Relaxed structures from a DFT study of Cr on Zr's site in ZrO2 (Pca21)

They can include metastable forms and reference structures, such as a clean host or a free molecule. Learned potentials proposed many of the starting structures, and made any amorphous part.

A periodic cell (CrO64Zr31, charge +1, atomic moments summing to 0.9 μB), relaxed in r2SCAN:
96
Lattice="10.5722 0 0 5.2861 -10.1442 0 5.2861 0 -10.1948" pbc="T T T"
Zr 15.997 -8.95 -10.184
Zr 13.396 -6.211 -10.153
Zr 8.065 -1.204 -10.161
Cr 10.977 -8.817 -10.072
Zr 18.567 -6.262 -10.117
O 20.043 -9.895 -9.064
O 14.674 -9.962 -8.914
O 12.003 -5.245 -8.882
O 17.279 -5.228 -8.895
O 9.356 -4.875 -8.906
O 14.641 -4.877 -8.904
O 12.035 -0.15 -8.905
O 6.744 -0.109 -8.923
O 11.285 -7.959 -8.439
O 16.599 -7.902 -8.405
O 13.944 -7.252 -8.353
O 11.3 -2.853 -8.423
O 6.025 -2.826 -8.409
O 8.65 -2.17 -8.374
O 13.94 -2.151 -8.372
O 8.646 -7.22 -8.347
Zr 18.375 -8.936 -7.672
Zr 5.131 -1.114 -7.726
Zr 13.097 -8.952 -7.63
Zr 10.408 -6.22 -7.614
Zr 15.697 -6.247 -7.612
Zr 7.768 -3.855 -7.624
Zr 13.055 -3.844 -7.626
Zr 10.444 -1.175 -7.643
O 9.16 -9.937 -6.416
O 14.454 -9.942 -6.378
O 6.49 -5.231 -6.358
O 9.139 -4.886 -6.362
O 14.411 -4.878 -6.356
O 6.516 -0.172 -6.388
O 11.771 -5.226 -6.339
O 11.805 -0.173 -6.349
O 12.484 -7.925 -5.858
O 4.566 -2.161 -5.856
O 9.858 -2.192 -5.861
O 7.215 -7.943 -5.841
O 9.853 -7.264 -5.83
O 15.147 -7.253 -5.798
O 7.212 -2.868 -5.826
O 12.486 -2.851 -5.834
Zr 10.726 -8.968 -5.107
Zr 16.024 -8.958 -5.09
Zr 8.083 -6.261 -5.099
Zr 13.356 -6.247 -5.089
Zr 10.721 -3.854 -5.058
Zr 5.428 -3.832 -5.116
Zr 8.097 -1.17 -5.114
Zr 13.381 -1.167 -5.109
O 14.637 -9.955 -3.858
O 9.329 -9.945 -3.824
O 6.69 -5.256 -3.818
O 12.002 -5.257 -3.793
O 9.348 -4.913 -3.816
O 14.634 -4.862 -3.823
O 6.691 -0.204 -3.829
O 11.991 -0.199 -3.755
O 5.996 -7.94 -3.258
O 11.26 -7.943 -3.305
O 13.947 -7.268 -3.255
O 5.987 -2.885 -3.273
O 3.341 -2.217 -3.314
O 8.66 -2.243 -3.349
O 8.599 -7.269 -3.249
O 11.277 -2.887 -3.248
Zr 13.023 -8.974 -2.568
Zr 5.139 -6.215 -2.649
Zr 7.768 -3.876 -2.564
Zr 5.081 -1.198 -2.553
Zr 7.733 -8.962 -2.525
Zr 10.395 -6.264 -2.549
Zr 13.037 -3.89 -2.534
Zr 10.353 -1.154 -2.507
O 8.905 -0.029 -1.434
O 9.037 -10.017 -1.263
O 3.852 -5.098 -1.252
O 9.122 -4.888 -1.262
O 6.366 -0.167 -1.253
O 6.474 -5.369 -1.239
O 11.751 -5.256 -1.24
O 1.016 -0.006 -1.153
O 1.909 -2.856 -0.756
O 7.194 -2.908 -0.757
O 4.517 -2.278 -0.768
O 12.525 -7.942 -0.738
O 9.815 -7.288 -0.746
O 9.836 -2.225 -0.737
O 4.664 -7.733 -0.557
O 7.218 -8.026 -0.546
Zr 5.446 -3.912 -0.006
Zr 10.71 -3.868 -0.002
Zr 8.062 -1.184 -0.018

A periodic cell (CrO128Zr63, charge +2), relaxed in r2SCAN:
192
Lattice="0 10.1442 10.1948 0 10.1442 -10.1948 -10.5722 10.1442 0" pbc="T T T"
O -0.9 10.402 -9.217
O -3.868 15.026 -8.899
O -6.505 15.386 -8.904
O -9.039 20.118 -8.865
O -1.892 13.009 -8.381
O -7.18 18.066 -8.362
Zr -0.09 8.957 -7.694
Zr -2.848 11.393 -7.6
Zr -5.467 14.034 -7.62
Zr -8.084 16.367 -7.643
O -1.4 10.334 -6.505
O -4.068 15.023 -6.358
O -6.716 15.39 -6.352
O -9.331 20.1 -6.365
O -0.691 7.969 -5.859
O -0.729 12.991 -5.873
O -8.674 22.509 -5.901
O -3.38 12.332 -5.818
O -6.007 13.013 -5.805
O -8.639 17.4 -5.835
O -3.362 17.407 -5.839
O -5.99 18.084 -5.81
Zr -2.474 8.967 -5.144
Zr -5.155 11.302 -5.072
Zr -7.772 14.015 -5.094
Zr -2.481 14.027 -5.092
Zr -10.415 16.421 -5.122
Zr -5.127 16.389 -5.084
Zr -7.765 19.082 -5.089
Zr -10.401 21.459 -5.118
O -1.228 10.313 -3.88
O -1.215 5.273 -3.823
O -3.865 9.932 -3.824
O -6.518 10.331 -3.782
O -9.164 15.016 -3.821
O -3.861 15.006 -3.815
O -6.512 15.376 -3.809
O -1.217 15.362 -3.826
O -9.153 20.083 -3.82
O -3.866 20.07 -3.817
O -6.51 20.457 -3.806
O -9.145 25.16 -3.811
O -1.937 7.925 -3.32
O -4.589 12.315 -3.264
O -1.934 12.994 -3.291
O -9.861 17.384 -3.277
O -4.578 17.385 -3.273
O -1.904 18.036 -3.346
O -7.232 18.066 -3.276
O -9.864 22.463 -3.306
O -7.229 23.148 -3.288
O -7.247 13.009 -3.244
Zr -0.138 3.917 -2.647
Zr -0.176 8.94 -2.577
Zr -2.814 11.308 -2.559
Zr -0.16 14.005 -2.551
Zr -2.804 16.374 -2.569
Zr -2.796 6.239 -2.53
Zr -5.458 8.938 -2.545
Zr -8.109 11.349 -2.485
Zr -5.45 14.014 -2.543
Zr -8.089 16.384 -2.545
Zr -5.462 19.086 -2.544
Zr -8.098 21.45 -2.547
O -1.694 20.214 -1.448
O -4.093 9.942 -1.264
O -1.438 10.287 -1.297
O -4.078 15.005 -1.262
O -6.715 15.379 -1.261
O -1.436 15.377 -1.273
O -9.384 20.063 -1.258
O -9.358 25.172 -1.267
O -1.42 5.021 -1.249
O -6.788 10.263 -1.241
O -9.375 14.923 -1.246
O -4.19 20.114 -1.247
O -6.768 20.448 -1.249
O -0.743 7.856 -0.787
O -3.376 17.396 -0.773
O -8.671 27.617 -0.776
O -3.334 7.217 -0.715
O -5.98 7.932 -0.715
O -3.351 12.319 -0.728
O -6.024 12.981 -0.739
O -0.715 13.002 -0.731
O -8.646 17.349 -0.718
O -0.73 18.049 -0.725
O -6.024 18.061 -0.731
O -8.65 22.47 -0.737
O -3.296 22.468 -0.727
O -5.993 23.153 -0.737
O -0.572 2.363 -0.61
O -8.6 12.247 -0.56
Zr -5.14 6.241 -0.004
Zr -2.481 8.941 -0.01
Zr -5.112 11.316 0.01
Zr -7.744 14.032 0.032
Zr -2.485 14.018 0.003
Zr -10.405 16.367 0.003
Zr -5.131 16.382 -0.008
Zr -7.777 19.07 0.009
Zr -2.538 19.058 -0.031
Zr -10.409 21.458 -0.003
Zr -5.148 21.464 0.012
Zr -7.772 24.155 -0.003
Zr -10.414 26.518 -0.014
Zr -2.584 3.879 0.07
Zr -7.737 8.909 0.07
Cr -10.234 11.392 0.165
O -1.225 5.243 1.284
O -3.827 9.947 1.284
O -6.433 10.307 1.312
O -1.202 10.307 1.259
O -9.155 14.991 1.309
O -3.845 15.047 1.288
O -6.497 15.388 1.288
O -1.21 15.417 1.284
O -9.127 20.092 1.303
O -3.768 20.164 1.291
O -6.469 20.447 1.298
O -9.142 25.158 1.28
O -9.843 12.297 1.654
O -4.559 7.251 1.815
O -1.914 7.943 1.807
O -4.561 12.342 1.811
O -7.21 13.021 1.84
O -1.923 13.025 1.828
O -9.855 17.395 1.798
O -4.53 17.448 1.775
O -7.204 18.076 1.836
O -1.888 18.171 1.824
O -9.861 22.465 1.833
O -4.564 22.527 1.804
O -7.215 23.146 1.825
O -9.818 27.556 1.792
Zr -0.147 8.956 2.546
Zr -2.789 11.323 2.54
Zr -0.158 14.023 2.548
Zr -2.783 16.429 2.539
Zr -0.175 3.935 2.578
Zr -2.802 6.277 2.561
Zr -5.398 8.936 2.57
Zr -7.992 11.302 2.574
Zr -5.426 14.032 2.565
Zr -8.092 16.4 2.568
Zr -5.437 19.088 2.57
Zr -8.088 21.463 2.568
O -1.419 5.237 3.819
O -4.051 9.963 3.831
O -6.691 10.31 3.849
O -1.411 10.332 3.806
O -9.371 15.042 3.847
O -4.061 15.044 3.834
O -6.71 15.395 3.836
O -1.427 15.404 3.828
O -4.077 20.112 3.836
O -9.353 25.17 3.829
O -9.358 20.088 3.881
O -6.72 20.462 3.853
O -0.72 7.934 4.331
O -3.358 17.423 4.348
O -3.351 12.336 4.373
O -6.005 13.003 4.364
O -0.698 13.03 4.397
O -8.639 17.411 4.378
O -5.996 18.093 4.383
O -8.638 22.467 4.387
Zr -2.469 8.962 5.08
Zr -5.121 11.319 5.109
Zr -7.771 14.029 5.097
Zr -2.485 14.027 5.096
Zr -10.414 16.421 5.127
Zr -5.121 16.399 5.112
Zr -7.778 19.103 5.135
Zr -10.414 21.47 5.113
O -1.215 10.319 6.336
O -3.845 15.021 6.391
O -6.501 15.386 6.376
O -9.146 20.076 6.508
O -4.589 12.331 6.911
O -1.895 13.011 6.94
O -9.869 17.4 6.925
O -4.56 17.381 6.944
O -7.193 18.064 6.906
O -9.851 22.485 6.947
Zr -2.825 11.309 7.624
Zr -5.46 14.022 7.639
Zr -8.1 16.393 7.636
Zr -0.237 8.956 7.682
O -4.095 15.011 8.943
O -6.732 15.393 8.934
O -9.637 20.331 9.125

A periodic cell (CrO128Zr63, atomic moments summing to 1.8 μB), relaxed in r2SCAN:
192
Lattice="0 10.1442 10.1948 0 10.1442 -10.1948 -10.5722 10.1442 0" pbc="T T T"
O -1.155 10.406 -9.039
O -3.851 15.02 -8.923
O -6.503 15.402 -8.911
O -9.133 20.168 -8.923
O -7.229 18.111 -8.367
O -1.94 13.057 -8.326
Zr -0.166 9.024 -7.726
Zr -2.786 11.325 -7.682
Zr -5.453 14.028 -7.642
Zr -8.098 16.404 -7.64
O -1.414 10.338 -6.414
O -4.074 15.028 -6.371
O -6.723 15.396 -6.362
O -9.35 20.102 -6.384
O -8.661 22.5 -5.862
O -0.706 7.963 -5.843
O -3.35 12.325 -5.829
O -5.998 13.023 -5.814
O -0.706 13.018 -5.831
O -8.639 17.397 -5.813
O -3.361 17.407 -5.839
O -6.001 18.093 -5.826
Zr -2.472 8.959 -5.123
Zr -5.121 11.317 -5.101
Zr -7.777 14.026 -5.09
Zr -2.487 14.017 -5.104
Zr -10.43 16.42 -5.099
Zr -5.128 16.396 -5.1
Zr -7.774 19.098 -5.105
Zr -10.411 21.463 -5.111
O -1.204 5.246 -3.795
O -3.862 9.944 -3.824
O -6.504 10.334 -3.806
O -1.224 10.322 -3.842
O -9.156 15.018 -3.803
O -3.861 15.025 -3.821
O -6.507 15.396 -3.817
O -1.218 15.381 -3.817
O -9.154 20.097 -3.826
O -3.869 20.085 -3.822
O -6.513 20.47 -3.817
O -9.15 25.17 -3.811
O -1.937 7.93 -3.295
O -4.582 12.332 -3.276
O -7.239 13.025 -3.251
O -1.938 13.01 -3.279
O -9.866 17.402 -3.272
O -4.587 17.401 -3.279
O -7.235 18.089 -3.279
O -1.922 18.063 -3.326
O -9.872 22.473 -3.287
O -7.237 23.165 -3.283
Zr -0.137 3.861 -2.551
Zr -0.178 8.95 -2.564
Zr -2.817 11.32 -2.561
Zr -5.455 14.026 -2.552
Zr -0.169 14.025 -2.551
Zr -8.094 16.397 -2.551
Zr -2.807 16.402 -2.557
Zr -5.462 19.099 -2.55
Zr -8.102 21.469 -2.553
Zr -2.796 6.234 -2.53
Zr -5.458 8.948 -2.549
Zr -8.126 11.342 -2.507
O -1.611 20.301 -1.402
O -4.092 9.957 -1.269
O -6.76 10.305 -1.258
O -1.442 10.311 -1.283
O -9.367 15.009 -1.25
O -4.081 15.018 -1.266
O -6.716 15.4 -1.266
O -1.442 15.389 -1.268
O -9.384 20.092 -1.268
O -4.161 20.121 -1.266
O -6.761 20.465 -1.263
O -9.366 25.184 -1.262
O -1.426 5.12 -1.241
O -0.734 7.906 -0.757
O -3.372 17.415 -0.751
O -8.665 27.605 -0.765
O -3.346 7.242 -0.722
O -6 7.952 -0.712
O -8.653 12.343 -0.665
O -3.359 12.331 -0.728
O -6.017 13.007 -0.732
O -0.72 13.018 -0.727
O -8.648 17.394 -0.725
O -6.019 18.087 -0.726
O -0.731 18.063 -0.724
O -8.654 22.485 -0.732
O -3.356 22.468 -0.723
O -6.013 23.169 -0.737
O -0.627 2.622 -0.643
Zr -2.501 3.832 0.041
Zr -5.134 6.251 -0.009
Zr -7.79 8.967 0.022
Zr -2.49 8.951 -0.009
Zr -5.127 11.329 0.003
Zr -7.761 14.047 0.017
Zr -2.492 14.03 -0.001
Zr -10.412 16.393 0.008
Zr -5.121 16.404 -0.01
Zr -7.782 19.094 0.002
Zr -2.499 19.122 -0.014
Zr -10.419 21.471 -0.006
Zr -5.156 21.473 -0.002
Zr -7.778 24.181 -0.003
Zr -10.421 26.55 -0.002
Cr -10.224 11.456 0.117
O -1.201 5.251 1.292
O -3.855 9.954 1.278
O -6.487 10.334 1.29
O -1.221 10.324 1.264
O -9.141 15.032 1.299
O -3.852 15.043 1.285
O -6.496 15.409 1.286
O -1.216 15.416 1.29
O -9.149 20.105 1.287
O -3.861 20.113 1.274
O -6.505 20.47 1.284
O -9.146 25.181 1.289
O -9.857 12.33 1.747
O -4.58 7.254 1.821
O -1.929 7.946 1.807
O -4.575 12.344 1.817
O -7.215 13.038 1.837
O -1.933 13.028 1.824
O -9.857 17.415 1.813
O -4.566 17.419 1.814
O -7.218 18.099 1.832
O -1.929 18.137 1.835
O -9.865 22.481 1.824
O -4.567 22.493 1.811
O -7.216 23.16 1.815
O -9.844 27.589 1.798
Zr -2.803 6.255 2.546
Zr -5.436 8.952 2.548
Zr -0.165 8.963 2.542
Zr -2.805 11.329 2.544
Zr -0.158 3.898 2.562
Zr -8.059 11.33 2.551
Zr -5.439 14.043 2.556
Zr -0.164 14.033 2.553
Zr -8.091 16.412 2.564
Zr -2.798 16.419 2.553
Zr -5.444 19.106 2.551
Zr -8.091 21.472 2.551
O -1.43 5.25 3.829
O -4.071 9.963 3.824
O -6.711 10.329 3.831
O -1.425 10.33 3.808
O -9.366 15.045 3.842
O -4.07 15.035 3.837
O -6.714 15.406 3.834
O -1.435 15.4 3.842
O -9.354 20.095 3.849
O -4.058 20.1 3.818
O -6.708 20.476 3.833
O -9.368 25.181 3.836
O -0.716 7.946 4.341
O -3.353 12.335 4.378
O -6.006 13.02 4.369
O -0.713 13.02 4.377
O -8.638 17.413 4.387
O -3.358 17.411 4.37
O -5.994 18.101 4.38
O -8.638 22.48 4.363
Zr -2.476 8.957 5.087
Zr -5.13 11.326 5.098
Zr -7.774 14.038 5.095
Zr -2.48 14.026 5.112
Zr -10.424 16.42 5.121
Zr -5.121 16.404 5.107
Zr -7.767 19.115 5.114
Zr -10.414 21.467 5.096
O -1.214 10.328 6.342
O -3.85 15.029 6.386
O -6.505 15.398 6.376
O -9.144 20.087 6.44
O -4.597 12.341 6.907
O -9.875 17.41 6.929
O -4.572 17.391 6.941
O -7.21 18.085 6.912
O -9.854 22.487 6.893
O -1.92 13.017 6.956
Zr -2.822 11.309 7.639
Zr -5.456 14.031 7.642
Zr -8.11 16.407 7.636
Zr -0.198 8.993 7.694
O -4.086 15.019 8.93
O -6.732 15.408 8.929
O -9.511 20.265 9.029

A periodic cell (CrO128Zr63, charge -2, atomic moments summing to 3.5 μB), relaxed in r2SCAN:
192
Lattice="0 10.1442 10.1948 0 10.1442 -10.1948 -10.5722 10.1442 0" pbc="T T T"
O -1.25 10.383 -8.974
O -3.873 15.028 -8.919
O -6.507 15.409 -8.919
O -9.163 20.144 -8.943
O -1.95 13.067 -8.317
O -7.23 18.11 -8.345
Zr -0.161 9.034 -7.727
Zr -2.786 11.319 -7.693
Zr -5.447 14.034 -7.655
Zr -8.098 16.413 -7.644
O -1.4 10.351 -6.394
O -4.073 15.027 -6.369
O -6.718 15.395 -6.368
O -9.334 20.07 -6.374
O -0.701 7.963 -5.834
O -3.334 12.324 -5.811
O -5.985 13.024 -5.819
O -8.626 17.388 -5.798
O -3.359 17.408 -5.835
O -5.993 18.096 -5.821
O -0.693 13.073 -5.717
O -8.561 22.422 -5.679
Zr -2.454 8.966 -5.126
Zr -5.112 11.324 -5.111
Zr -7.771 14.026 -5.088
Zr -2.488 14.027 -5.088
Zr -10.42 16.408 -5.094
Zr -5.123 16.398 -5.104
Zr -7.769 19.104 -5.111
Zr -10.385 21.482 -5.127
O -1.209 5.242 -3.81
O -3.851 9.951 -3.833
O -6.497 10.32 -3.828
O -1.212 10.34 -3.841
O -9.133 15.034 -3.815
O -3.86 15.033 -3.815
O -6.497 15.402 -3.819
O -1.211 15.397 -3.807
O -9.152 20.091 -3.824
O -3.861 20.09 -3.828
O -6.508 20.477 -3.823
O -9.139 25.173 -3.8
O -1.929 7.954 -3.287
O -4.576 12.327 -3.276
O -7.217 13.018 -3.266
O -9.869 17.406 -3.266
O -4.583 17.405 -3.276
O -7.23 18.097 -3.273
O -1.923 18.064 -3.325
O -1.955 13.039 -3.236
O -9.884 22.459 -3.237
O -7.225 23.188 -3.236
Zr -2.794 6.249 -2.557
Zr -5.443 8.962 -2.56
Zr -0.161 8.966 -2.567
Zr -2.803 11.321 -2.564
Zr -5.457 14.023 -2.554
Zr -8.094 16.392 -2.554
Zr -2.799 16.407 -2.551
Zr -5.458 19.102 -2.559
Zr -8.098 21.475 -2.566
Zr -0.172 3.83 -2.5
Zr -8.132 11.305 -2.521
Zr -0.164 14.029 -2.549
O -1.535 20.339 -1.382
O -1.428 5.271 -1.265
O -4.051 9.95 -1.281
O -1.422 10.331 -1.286
O -6.661 10.359 -1.274
O -9.358 15.037 -1.267
O -4.076 15.02 -1.267
O -6.719 15.395 -1.273
O -1.431 15.396 -1.265
O -9.36 20.098 -1.28
O -4.126 20.11 -1.275
O -6.736 20.473 -1.276
O -9.358 25.156 -1.262
O -0.734 2.879 -0.716
O -3.35 7.263 -0.732
O -5.994 7.955 -0.738
O -0.708 7.956 -0.728
O -8.66 12.331 -0.729
O -3.348 12.328 -0.725
O -5.989 13.031 -0.715
O -0.708 13.028 -0.711
O -8.644 17.405 -0.725
O -3.36 17.407 -0.738
O -6.004 18.09 -0.727
O -0.701 18.071 -0.721
O -8.632 22.472 -0.716
O -3.367 22.463 -0.719
O -5.996 23.177 -0.721
O -8.6 27.491 -0.673
Zr -2.444 3.854 -0.001
Zr -5.123 6.253 -0.012
Zr -7.784 8.99 -0.026
Zr -2.479 8.959 -0.015
Zr -5.121 11.322 -0.013
Zr -7.786 14.005 -0.01
Zr -2.484 14.032 -0.006
Zr -10.418 16.39 -0.005
Zr -5.124 16.395 -0.01
Zr -7.773 19.097 -0.011
Zr -2.477 19.127 -0.019
Zr -10.408 21.472 -0.016
Zr -5.14 21.474 -0.008
Zr -7.768 24.183 -0.007
Zr -10.4 26.548 0.008
Cr -10.329 11.461 0.139
O -1.229 5.282 1.279
O -3.86 9.958 1.268
O -6.501 10.328 1.269
O -1.218 10.332 1.26
O -9.156 15.012 1.287
O -3.855 15.033 1.278
O -6.503 15.407 1.279
O -1.216 15.404 1.285
O -9.151 20.097 1.262
O -3.884 20.091 1.264
O -6.514 20.47 1.273
O -9.143 25.164 1.294
O -4.579 7.265 1.812
O -1.941 7.957 1.817
O -4.579 12.336 1.825
O -7.218 13.028 1.826
O -1.937 13.027 1.822
O -9.86 17.401 1.821
O -4.576 17.403 1.824
O -7.223 18.094 1.825
O -1.927 18.114 1.825
O -9.867 22.474 1.818
O -4.58 22.473 1.827
O -7.216 23.167 1.815
O -9.865 27.564 1.832
O -9.849 12.34 2.178
Zr -2.81 6.245 2.535
Zr -5.454 8.96 2.537
Zr -0.164 8.956 2.527
Zr -2.808 11.328 2.537
Zr -5.449 14.037 2.543
Zr -0.159 14.034 2.546
Zr -8.093 16.389 2.546
Zr -2.794 16.413 2.542
Zr -5.444 19.105 2.535
Zr -8.09 21.47 2.53
Zr -0.174 3.901 2.593
Zr -8.099 11.329 2.553
O -1.437 5.275 3.846
O -4.066 9.958 3.816
O -6.696 10.329 3.826
O -1.423 10.325 3.8
O -4.066 15.034 3.823
O -6.706 15.409 3.827
O -1.429 15.406 3.83
O -9.349 20.098 3.796
O -4.05 20.098 3.81
O -6.703 20.478 3.817
O -9.369 25.176 3.836
O -9.343 15.033 3.856
O -8.632 22.486 4.342
O -0.698 7.953 4.351
O -3.347 12.33 4.368
O -5.978 13.038 4.377
O -0.713 13.023 4.356
O -8.632 17.41 4.374
O -3.345 17.41 4.371
O -5.982 18.101 4.368
Zr -2.471 8.954 5.085
Zr -5.122 11.326 5.087
Zr -7.756 14.036 5.116
Zr -2.473 14.03 5.095
Zr -10.408 16.414 5.121
Zr -5.118 16.401 5.092
Zr -7.762 19.111 5.088
Zr -10.405 21.463 5.067
O -1.211 10.336 6.333
O -9.15 20.122 6.322
O -3.852 15.03 6.371
O -6.491 15.403 6.376
O -4.596 12.331 6.912
O -1.945 13.016 6.911
O -9.858 17.408 6.938
O -4.572 17.402 6.92
O -7.214 18.093 6.911
O -9.856 22.483 6.877
Zr -2.802 11.308 7.645
Zr -5.437 14.031 7.645
Zr -0.153 9.002 7.675
Zr -8.092 16.412 7.661
O -9.211 19.941 8.831
O -4.061 15.029 8.918
O -6.702 15.398 8.922

A periodic cell (CrO128Zr63, charge -1, atomic moments summing to 2.7 μB), relaxed in r2SCAN:
192
Lattice="0 10.1442 10.1948 0 10.1442 -10.1948 -10.5722 10.1442 0" pbc="T T T"
O -1.172 10.387 -9.005
O -3.857 15.021 -8.924
O -6.502 15.406 -8.915
O -9.144 20.168 -8.935
O -7.239 18.118 -8.362
O -1.948 13.061 -8.316
Zr -0.167 9.01 -7.709
Zr -2.782 11.324 -7.681
Zr -5.445 14.03 -7.651
Zr -8.095 16.41 -7.641
O -1.412 10.337 -6.4
O -4.073 15.026 -6.37
O -6.72 15.395 -6.364
O -9.348 20.097 -6.383
O -0.703 7.957 -5.832
O -3.341 12.323 -5.819
O -5.991 13.024 -5.811
O -0.698 13.035 -5.797
O -8.638 17.395 -5.81
O -3.363 17.408 -5.839
O -6 18.092 -5.83
O -8.633 22.478 -5.81
Zr -2.466 8.957 -5.12
Zr -5.117 11.32 -5.105
Zr -7.777 14.026 -5.085
Zr -2.483 14.022 -5.1
Zr -10.425 16.4 -5.083
Zr -5.125 16.396 -5.102
Zr -7.773 19.098 -5.108
Zr -10.406 21.469 -5.112
O -1.208 5.234 -3.793
O -3.856 9.946 -3.825
O -6.5 10.327 -3.816
O -1.219 10.326 -3.838
O -9.14 15.027 -3.807
O -3.858 15.026 -3.82
O -6.499 15.395 -3.817
O -1.211 15.385 -3.813
O -9.151 20.096 -3.828
O -3.864 20.086 -3.822
O -6.51 20.472 -3.821
O -9.145 25.172 -3.809
O -1.933 7.938 -3.287
O -4.581 12.328 -3.273
O -1.941 13.019 -3.266
O -9.866 17.404 -3.267
O -4.586 17.401 -3.277
O -7.231 18.09 -3.281
O -1.926 18.059 -3.33
O -9.874 22.468 -3.27
O -7.233 23.171 -3.271
O -7.235 13.023 -3.244
Zr -5.45 8.95 -2.553
Zr -0.169 8.955 -2.561
Zr -2.81 11.321 -2.56
Zr -8.095 16.39 -2.554
Zr -2.8 16.404 -2.557
Zr -5.461 19.099 -2.553
Zr -8.099 21.47 -2.556
Zr -0.165 3.816 -2.485
Zr -2.794 6.233 -2.543
Zr -8.134 11.314 -2.511
Zr -5.456 14.023 -2.549
Zr -0.166 14.025 -2.55
O -1.569 20.323 -1.387
O -4.075 9.955 -1.274
O -6.714 10.326 -1.267
O -1.434 10.321 -1.282
O -9.352 15.022 -1.256
O -4.077 15.019 -1.266
O -6.716 15.398 -1.268
O -1.436 15.39 -1.267
O -9.372 20.098 -1.274
O -4.146 20.11 -1.267
O -6.748 20.468 -1.268
O -9.36 25.171 -1.264
O -1.424 5.217 -1.247
O -0.682 2.787 -0.675
O -3.35 7.257 -0.73
O -0.718 7.939 -0.737
O -6 7.952 -0.723
O -8.651 12.317 -0.661
O -3.354 12.33 -0.727
O -6.003 13.018 -0.718
O -0.714 13.022 -0.721
O -8.646 17.403 -0.727
O -3.364 17.409 -0.744
O -6.012 18.087 -0.727
O -0.718 18.062 -0.726
O -8.644 22.481 -0.727
O -3.367 22.46 -0.719
O -6.006 23.171 -0.731
O -8.635 27.552 -0.727
Zr -2.434 3.82 0.01
Zr -5.119 6.245 -0.014
Zr -7.793 8.979 -0.014
Zr -2.486 8.955 -0.01
Zr -5.125 11.325 -0.004
Zr -7.773 14.028 0.005
Zr -2.487 14.029 -0.004
Zr -10.411 16.393 0
Zr -5.122 16.399 -0.011
Zr -7.778 19.096 -0.005
Zr -2.481 19.124 -0.02
Zr -10.414 21.472 -0.01
Zr -5.143 21.474 -0.004
Zr -7.772 24.181 -0.005
Zr -10.411 26.549 -0.002
Cr -10.211 11.41 0.193
O -1.205 5.265 1.292
O -3.86 9.957 1.274
O -6.5 10.337 1.28
O -1.22 10.329 1.264
O -9.139 15.035 1.291
O -3.851 15.039 1.281
O -6.497 15.408 1.283
O -1.215 15.412 1.288
O -9.148 20.105 1.274
O -3.858 20.105 1.273
O -6.505 20.468 1.28
O -9.143 25.177 1.291
O -4.582 7.259 1.815
O -1.936 7.949 1.812
O -4.578 12.341 1.82
O -7.218 13.041 1.842
O -1.935 13.028 1.823
O -9.856 17.414 1.817
O -4.568 17.411 1.819
O -7.218 18.1 1.828
O -1.929 18.127 1.837
O -9.863 22.481 1.819
O -4.576 22.476 1.827
O -7.214 23.164 1.814
O -9.852 27.579 1.807
O -9.866 12.352 1.866
Zr -2.807 6.244 2.534
Zr -5.45 8.956 2.538
Zr -0.167 8.961 2.534
Zr -2.808 11.329 2.541
Zr -5.44 14.041 2.548
Zr -2.795 16.415 2.549
Zr -5.438 19.106 2.545
Zr -8.089 21.473 2.541
Zr -0.16 3.904 2.562
Zr -8.075 11.34 2.553
Zr -0.161 14.033 2.55
Zr -8.089 16.407 2.554
O -1.436 5.264 3.839
O -4.074 9.96 3.821
O -6.709 10.33 3.83
O -1.426 10.327 3.806
O -9.357 15.042 3.844
O -4.067 15.034 3.829
O -6.71 15.407 3.831
O -1.43 15.402 3.839
O -9.351 20.098 3.82
O -4.055 20.097 3.817
O -6.705 20.478 3.824
O -9.368 25.178 3.836
O -0.706 7.951 4.346
O -3.352 12.334 4.371
O -5.996 13.026 4.371
O -0.711 13.016 4.364
O -8.634 17.411 4.383
O -3.351 17.407 4.371
O -5.989 18.099 4.373
O -8.635 22.481 4.356
Zr -2.474 8.953 5.087
Zr -5.125 11.327 5.095
Zr -7.766 14.039 5.102
Zr -2.471 14.025 5.108
Zr -10.419 16.418 5.118
Zr -5.119 16.402 5.099
Zr -7.762 19.114 5.099
Zr -10.409 21.461 5.085
O -1.212 10.329 6.34
O -3.854 15.027 6.374
O -6.5 15.4 6.375
O -9.143 20.1 6.375
O -4.598 12.333 6.912
O -1.941 13.013 6.931
O -9.866 17.408 6.933
O -4.573 17.395 6.927
O -7.216 18.092 6.916
O -9.856 22.476 6.894
Zr -2.809 11.305 7.649
Zr -5.445 14.03 7.642
Zr -8.099 16.407 7.646
Zr -0.171 9.001 7.681
O -4.07 15.02 8.917
O -6.716 15.401 8.925
O -9.384 20.119 8.937
